Orthorhombic Hf2CGe from first principles

This crystal was derived from Hf2CSi (Pm; itself made from TiSi by substitution) by replacing Si by Ge.

How was it computed?
VASP relaxed the cell in r2SCAN, with PBE PAW potentials (C, Ge_d, Hf_pv), a 520 eV cutoff, Gaussian smearing of 0.1 eV. A copy was also relaxed with PBEsol (VASP) and the machine-learned potential MACE-MPA-0.

Computing times, on virtual CPUs of a shared Intel Xeon server
Method | k-points | One run
r2SCAN (VASP) | 14×14×14 | not given
r2SCAN (GPAW) | 14×14×14 | 4.4 min on 8 CPUs
PBEsol (VASP) | 14×14×14 | not given
LAK (VASP) | 14×14×14 | not given
MACE-MPA-0 | n/a | under 1 s on 1 CPU
One run is the wall time to compute the 4-atom cell from scratch, at fixed geometry with those k-points, plus any analysis of its bands, orbitals and charges, which differs between methods.

The formation energy's elemental references include diamond-cubic C. The Fermi velocity is from interpolated bands, which at times puts it 10 to 20% too low. The density of states is a broadened average over interpolated bands, and can be 20% or more from the value at the Fermi level itself.

Where are the atoms?
The crystal is orthorhombic (Imm2). Its primitive cell in extended XYZ format, in Å:
4
Lattice="2.5283 1.5909 -3.798 2.5285 -1.5909 3.7979 -2.5285 -1.5909 -3.7979" pbc="T T T"
C 1.594 0 -1.899
Ge -0.082 -1.591 -1.899
Hf 2.523 -1.591 -0.42
Hf 2.523 -1.591 -3.378

What does the calculation predict?
Property | r2SCAN | PBEsol | MACE-MPA-0
Formation energy (eV/atom) | −0.200 | −0.225 | −0.175
Volume per atom (Å³) | 15.28 | 14.96 | 15.04
Bulk modulus (GPa) | n/a | n/a | 89
Density of states at E_F (states/eV per atom) | 0.66 | 0.68 | n/a
Mean Fermi velocity (10⁵ m/s) | 3.5 | 3.4 | n/a

It has no band gap in r2SCAN, and the states at the Fermi level are mainly Hf d. Local-orbital WC in the program SIESTA has no result, as it relaxes the crystal to another structure.

What is known of its stability?
At 0 K, MACE-MPA-0 finds no imaginary vibration in a supercell of 32 atoms.